Computed properties of Ti2VCN2 (Cm)

Ti2VCN2 was derived from Nb2VCN2 (Cm; itself made from NbN by substitution) by replacing Nb by Ti.

How was it computed?
We optimised the atoms and lattice with plane-wave PBEsol, keeping the symmetry. We then ran the hybrid HSE06 on the result.

Computing times, on virtual CPUs of a shared AMD EPYC server
Method | k-points | One run
PBEsol | 14×14×7 | 2 min on 2 CPUs
r2SCAN | 14×14×7 | 3.1 min on 2 CPUs
HSE06 | 11×11×6 | 2 min on 8 CPUs
PBEsol+DMFT (w2dynamics) | 12×12×6 | not given
One run is the wall time to compute the 6-atom cell from scratch, at fixed geometry with those k-points, plus any analysis of its bands, orbitals and charges, which differs between methods. DMFT's k-points and times are for primitive cells, which can have fewer atoms, and one run covers its bands and all the iterations of its loop.

The formation energy's elemental references include diamond-cubic C. The plasma energy is the unscreened one, from the bands' slopes on the Fermi surface, which was sampled on a fine grid of its own, and not on the k-mesh. It is not the plasmon's energy, which is shifted by transitions between bands. Among metals that have been measured, Drude fits to optical data mostly come within 10% of such values for simple and noble metals. They are up to about 40% lower for transition metals and their compounds, and lower still for strongly correlated ones. The mean over directions is a root mean square. HSE06 tends to make a metal's bands too wide and its moments too large, so a GGA is often nearer to measurement. The spins were started parallel, and another order may lie lower.

Where are the atoms?
The crystal is monoclinic, Cm (No. 8), with a = 7.240 Å, b = 2.860 Å, c = 5.637 Å, β = 104.5°. Its sites are C 2a (0.446, 0, 0.127); N 2a (0.112, 0, 0.768), 2a (0.775, 0, 0.443); V 2a (0.054, 0, 0.390); Ti 2a (0.391, 0, 0.710), 2a (0.722, 0, 0.062).

What is known of its stability?
At 0 K, PBEsol finds no imaginary vibration at the zone centre.

What does the calculation predict?
Property | Method and value
Formation energy (eV/atom) | PBEsol gives −1.049
Spin moment per atom (μB) | PBEsol gives 0.03, HSE06 gives 0.27
Volume per atom (Å³) | PBEsol gives 9.42
Drude plasma energy (mean over directions), in eV | PBEsol gives 2.62

It has no band gap in PBEsol, and the states at the Fermi level are mainly Ti d and V d. It has none in HSE06 either. Dynamical mean-field theory (PBEsol+DMFT in w2dynamics; U = 4.6 eV and J = 0.57 eV on Ti d; U = 5.8 eV and J = 0.64 eV on V d; a static U of 6 eV on N p) describes the paramagnet at 600 K. Such results depend on U and J, and some true Mott insulators stay metals. The paramagnet is a Fermi liquid. It has a mass enhancement of 1.3 and no large unscreened d moment.